TiVP (Pnma)

The starting structure is Materials Project mp-1208170.

Method
VASP relaxed the atoms and the lattice in PBE, with PBE PAW potentials (P, Ti_pv, V_pv), a 520 eV cutoff, Gaussian smearing of 0.1 eV and 4×8×4 k-points along the computed cell's own vectors. The spins are collinear and spin–orbit coupling is left out, so no moment has an orbital part. An atom's moment is the part within a sphere round it, so the atoms' moments needn't add up to the cell's.

Computing times, on virtual CPUs of a shared server
Method | k-points | Work | Runs | Total CPU time
PBE (VASP) | 4×8×4 | 1 cell of 12 atoms, relaxed | 5 | 3.4 h
A total includes any relaxation, mostly from another method's geometry, and further runs for band edges, spin states, other properties or references, whose cells and meshes can differ.

The PBE formation energy is against the pure elements, each relaxed by the same method, and has no fitted corrections. In a test on known compounds, such values lay typically 0.05 eV per atom from measured enthalpies, and over 0.18 in one case of ten. It doesn't show whether the crystal is stable against other compounds.

Results
Property | Method and value
Net spin moment of the 12-atom cell | PBE gives 0.00 μB
Formation energy | PBE gives −1.090 eV/atom
Volume | PBE gives 13.60 Å³ per atom

In PBE the state given has no atom with a moment of 0.1 μB or more, and no gap or one of under 0.1 eV. Its spins started with sizes of 2.5 μB on V. The crystal was first relaxed from a start with parallel spins, and two other patterns of signs were then tried at that geometry. Both ended with much the same moments as the first. An order that wasn't tried may lie lower. The relaxation kept the symmetry of the atoms and their starting spins. Any distortions of under 0.02 Å were then averaged out.

Structure
The crystal is orthorhombic, Pnma (No. 62), with a = 6.369 Å, b = 3.345 Å, c = 7.659 Å. These and the sites are of the conventional cell, and the computed one has 12 atoms.

Element | Site | Position | Spin moment in PBE (μB)
P | 4c | 0.2542, 1/4, 0.3601 | 0.00
Ti | 4c | 0.0421, 1/4, 0.6680 | 0.00
V | 4c | 0.1331, 1/4, 0.0597 | 0.00